Relaxed structures: BaMgF4

The amount of Cl in BaMgF4 was varied, by putting it in place of one F atom (site 3 of 4) in cells of 24 and 12 atoms. In each cell the atoms and the lattice relaxed.

BaMgF4 (Cmc21), relaxed in HSE06:
{"group": "Cmc2_1", "cell": {"a": 4.114, "b": 14.711, "c": 5.86}, "sites": [["Ba", "4a", 0, 0.1507, 0.4932], ["F", "4a", 0, 0.0789, 0.0494], ["F", "4a", 0, 0.3044, 0.7247], ["F", "4a", 0, 0.3382, 0.2671], ["F", "4a", 0, 0.4728, 0.8517], ["Mg", "4a", 0, 0.4163, 0.5355]]}

BaMgF4 (Cmc21), relaxed in PBEsol:
{"group": "Cmc2_1", "cell": {"a": 4.091, "b": 14.571, "c": 5.823}, "sites": [["Ba", "4a", 0, 0.1507, 0.4916], ["F", "4a", 0, 0.0791, 0.0491], ["F", "4a", 0, 0.3028, 0.7265], ["F", "4a", 0, 0.3364, 0.2652], ["F", "4a", 0, 0.4715, 0.854], ["Mg", "4a", 0, 0.4156, 0.5352]]}

BaMgF4 (Cmc21), relaxed in r2SCAN+SOC:
{"group": "Cmc2_1", "cell": {"a": 4.124, "b": 14.479, "c": 5.819}, "sites": [["Ba", "4a", 0, 0.148, 0.4978], ["F", "4a", 0, 0.079, 0.0434], ["F", "4a", 0, 0.3039, 0.7314], ["F", "4a", 0, 0.3331, 0.2699], ["F", "4a", 0, 0.4752, 0.8445], ["Mg", "4a", 0, 0.4142, 0.5345]]}

Cl substituting for F (site 3 of 4) in BaMgF4 (Cmc21), 6.25% Cl, relaxed in HSE06:
24
Lattice="4.1107 0.0969 6.1279 -4.1051 0.0769 6.1242 2.0361 -7.4774 -0.1051" pbc="T T T"
Ba 2.006 -5.428 2.993
Mg 2.067 -1.018 3.423
F 0.016 -0.782 3.556
F -1.944 -2.824 4.327
F -0.058 -5.243 4.496
F 1.904 -2.764 4.487
F 4.091 -5.012 4.614
F -2.161 -0.408 5.286
F 2.206 -0.283 5.255
Ba 4.036 -2.37 5.799
Ba 0.079 -1.937 6.061
F 2.052 -6.432 6.234
Mg -0.035 -6.171 6.217
Mg 4.116 -6.153 6.266
F -2.067 -6.158 6.491
F 0.173 -4.469 7.193
F 3.944 -4.522 7.307
Cl -2.138 -2.573 7.841
F 2.135 -2.164 7.772
F 0.049 -6.879 8.244
F 4.041 -6.929 8.191
Ba 2.029 -4.941 8.976
Mg 2.065 -1.054 9.414
F 0.004 -1.058 9.526

Cl substituting for F (site 3 of 4) in BaMgF4 (Cmc21), 6.25% Cl, relaxed in PBEsol:
24
Lattice="4.0854 0.0865 6.095 -4.0789 0.0607 6.0908 2.0179 -7.3885 -0.0893" pbc="T T T"
Ba 1.983 -5.34 2.987
Mg 2.048 -1.016 3.399
F 0.015 -0.761 3.551
F -1.92 -2.831 4.315
F 1.875 -2.788 4.443
F -0.066 -5.189 4.474
F 4.06 -4.947 4.597
F 2.207 -0.319 5.244
F -2.159 -0.44 5.27
Ba 4.005 -2.368 5.747
Ba 0.086 -1.926 6.031
F 2.035 -6.378 6.224
Mg -0.041 -6.109 6.204
Mg 4.088 -6.09 6.253
F -2.059 -6.092 6.488
F 0.172 -4.393 7.168
F 3.92 -4.454 7.294
F 2.132 -2.167 7.719
Cl -2.132 -2.554 7.773
F 0.048 -6.784 8.223
F 4.002 -6.841 8.175
Ba 2.012 -4.905 8.926
Mg 2.06 -1.063 9.372
F 0.004 -1.078 9.462

Cl substituting for F (site 3 of 4) in BaMgF4 (Cmc21), 6.25% Cl, relaxed in r2SCAN:
24
Lattice="4.1288 0.0681 6.0931 -4.1172 0.0478 6.0855 2.043 -7.3716 -0.0697" pbc="T T T"
Ba 2.018 -5.355 3.037
Mg 2.072 -1.04 3.384
F 0.021 -0.816 3.512
F -1.969 -2.823 4.312
F 1.936 -2.793 4.433
F -0.045 -5.102 4.55
F 4.109 -4.938 4.637
F -2.154 -0.4 5.213
F 2.197 -0.302 5.208
Ba 4.042 -2.325 5.783
Ba 0.092 -1.976 6.007
F 2.064 -6.357 6.238
Mg -0.034 -6.101 6.228
Mg 4.134 -6.081 6.272
F -2.076 -6.117 6.465
F 0.171 -4.427 7.237
F 3.959 -4.467 7.324
F 2.141 -2.182 7.718
Cl -2.129 -2.591 7.759
F 4.068 -6.862 8.179
F 0.037 -6.834 8.202
Ba 2.048 -4.989 8.978
Mg 2.077 -1.094 9.359
F 0.004 -1.046 9.452

Cl substituting for F (site 3 of 4) in BaMgF4 (Cmc21), 6.25% Cl, relaxed in r2SCAN+SOC:
24
Lattice="4.1294 0.0675 6.0923 -4.1181 0.0471 6.0849 2.0433 -7.3691 -0.0689" pbc="T T T"
Ba 2.018 -5.354 3.04
Mg 2.072 -1.041 3.383
F 0.021 -0.818 3.51
F -1.971 -2.823 4.311
F 1.939 -2.794 4.432
F -0.046 -5.096 4.553
F 4.111 -4.936 4.638
F -2.153 -0.399 5.212
F 2.195 -0.303 5.207
Ba 4.042 -2.322 5.784
Ba 0.092 -1.982 6.003
F 2.064 -6.353 6.238
Mg -0.034 -6.1 6.229
Mg 4.134 -6.079 6.272
F -2.077 -6.117 6.464
F 0.171 -4.427 7.239
F 3.959 -4.465 7.324
F 2.14 -2.182 7.716
Cl -2.128 -2.591 7.757
F 4.069 -6.861 8.179
F 0.036 -6.833 8.201
Ba 2.048 -4.991 8.978
Mg 2.076 -1.095 9.357
F 0.003 -1.043 9.452

Cl substituting for F (site 3 of 4) in BaMgF4 (Cmc21), 12.5% Cl, relaxed in HSE06:
12
Lattice="4.018 0 0 0 0.0102 6.7989 2.009 -7.4008 -0.0158" pbc="T T T"
F 2.009 -6.382 0.36
F 4.018 -4.7 1.236
Cl 2.009 -2.241 1.79
F 4.018 -6.752 2.996
Ba 2.009 -5.139 3.1
Mg 2.009 -1.028 3.93
F 4.018 -1.006 4.086
F 2.009 -2.889 4.71
F 4.018 -5.013 5.229
F 2.009 -0.503 5.878
Ba 4.018 -2.498 6.333
Mg 4.018 -6.184 6.782

Cl substituting for F (site 3 of 4) in BaMgF4 (Cmc21), 12.5% Cl, relaxed in PBEsol:
12
Lattice="4.057 0 0 0 0.0792 6.4444 2.0285 -7.3774 -0.0883" pbc="T T T"
Mg 4.057 -6.228 0.136
F 2.028 -6.312 0.39
F 4.057 -4.56 1.186
Cl 2.028 -2.305 1.676
F 4.057 -6.762 2.409
Ba 2.028 -5.15 2.957
Mg 2.028 -0.938 3.661
F 4.057 -0.812 3.809
F 2.028 -2.823 4.461
F 4.057 -5.041 4.877
F 2.028 -0.428 5.594
Ba 4.057 -2.445 5.971

Cl substituting for F (site 3 of 4) in BaMgF4 (Cmc21), 12.5% Cl, relaxed in r2SCAN:
12
Lattice="4.0189 0 0 0 0.0488 6.7181 2.0095 -7.3416 -0.0577" pbc="T T T"
Mg 4.019 -6.175 0.021
F 2.009 -6.358 0.368
F 4.019 -4.617 1.192
Cl 2.009 -2.215 1.765
F 4.019 -6.693 2.797
Ba 2.009 -5.1 3.074
Mg 2.009 -0.978 3.859
F 4.019 -0.897 4.014
F 2.009 -2.839 4.637
F 4.019 -4.989 5.133
F 2.009 -0.467 5.801
Ba 4.019 -2.436 6.246

Cl substituting for F (site 3 of 4) in BaMgF4 (Cmc21), 12.5% Cl, relaxed in r2SCAN+SOC:
12
Lattice="4.0182 0 0 0 0.0486 6.7202 2.0091 -7.3412 -0.0574" pbc="T T T"
Mg 4.018 -6.174 0.02
F 2.009 -6.358 0.367
F 4.018 -4.617 1.192
Cl 2.009 -2.214 1.766
F 4.018 -6.692 2.801
Ba 2.009 -5.1 3.075
Mg 2.009 -0.979 3.861
F 4.018 -0.899 4.016
F 2.009 -2.839 4.638
F 4.018 -4.988 5.135
F 2.009 -0.468 5.803
Ba 4.018 -2.437 6.248
